AgScGe2O6 (R-3)

This crystal was modelled from AgInGe2O6 (R-3; itself made from MgCO3 by substitution) by replacing In by Sc.

How was it computed?
We optimised the atoms and lattice with plane-wave PBEsol in GPAW, keeping the symmetry. We then ran PW91 (VASP) on the result. For comparison we relaxed it with the machine-learned potential SevenNet-0.

Computing times, on virtual CPUs of a shared server
Method | k-points | One run
PBEsol (GPAW) | 6×6×6 | 5 min on 4 CPUs
PW91 (VASP) | 6×6×6 | not given
SevenNet-0 | n/a | under 1 s on 1 CPU
One run is the wall time to compute the 10-atom cell from scratch, at fixed geometry with those k-points, plus any analysis of its bands, orbitals and charges, which differs between methods.

What does the calculation predict?
Property | Method and value
Band gap (eV) | PBEsol gives 1.81, PW91 gives 1.89
Formation energy (eV/atom) | PBEsol gives −1.837, SevenNet-0 gives −1.817
Volume per atom (Å³) | PBEsol gives 13.37, SevenNet-0 gives 14.18
Harmonic-mean electron mass (m_e) | PW91 gives 0.422
Harmonic-mean hole mass (m_e) | PW91 gives 1.97

In PBEsol the gap is indirect; the valence edge is mainly Ag d and O p.

What is known of its stability?
At 0 K, SevenNet-0 finds almost no stiffness against one strain.

Where are the atoms?
Trigonal, R-3 (No. 148, hexagonal axes), with a = 5.129 Å, c = 17.607 Å
O 18f (0.3416, 0.0301, 0.2241)
Ge 6c (0, 0, 0.1722)
Ag 3a (0, 0, 0)
Sc 3b (0, 0, 1/2)

Sc has 6 O at 2.10 Å; Ag has 2 Ge at 3.03 and 6 O at 2.51 Å.